Relaxed structures: BiTaSe4

In strained BiTaSe4, one Bi atom in 4 was replaced by Mg or Pb. All runs used one cell of 24 atoms, in which the atoms and the lattice normal to the strained plane relaxed.

BiTaSe4 (P-6m2), under -1.5% of biaxial strain in the (0001) plane, relaxed in PBE+D3(BJ) (VASP):
{"group": "P-6m2", "cell": {"a": 3.503, "c": 13.294}, "sites": [["Bi", "1a", 0, 0, 0], ["Se", "2g", 0, 0, 0.3754], ["Se", "2h", "1/3", "2/3", 0.1538], ["Ta", "1d", "1/3", "2/3", 0.5]]}

Mg substituting for Bi in BiTaSe4 (P-6m2), under -1.5% of biaxial strain in the (0001) plane, 1 in 4, relaxed in PBE+D3(BJ) (VASP):
{"group": "P-6m2", "cell": {"a": 7.005, "c": 13.248}, "sites": [["Bi", "3j", 0.5024, 0.0047, 0], ["Mg", "1a", 0, 0, 0], ["Se", "2g", 0, 0, 0.3807], ["Se", "2h", "1/3", "2/3", 0.1505], ["Se", "6n", 0.0029, 0.5015, 0.3731], ["Se", "6n", 0.29, 0.145, 0.1502], ["Ta", "1d", "1/3", "2/3", 0.5], ["Ta", "3k", 0.3489, 0.1744, 0.5]]}

Pb substituting for Bi in BiTaSe4 (P-6m2), under -1.5% of biaxial strain in the (0001) plane, 1 in 4, relaxed in PBE+D3(BJ) (VASP):
{"group": "P-6m2", "cell": {"a": 7.005, "c": 13.373}, "sites": [["Bi", "3j", 0.5002, 0.0004, 0], ["Pb", "1a", 0, 0, 0], ["Se", "2g", 0, 0, 0.3747], ["Se", "2h", "1/3", "2/3", 0.1541], ["Se", "6n", 0.3381, 0.1691, 0.1547], ["Se", "6n", 0.5003, 0.0007, 0.3764], ["Ta", "1d", "1/3", "2/3", 0.5], ["Ta", "3k", 0.3297, 0.1649, 0.5]]}
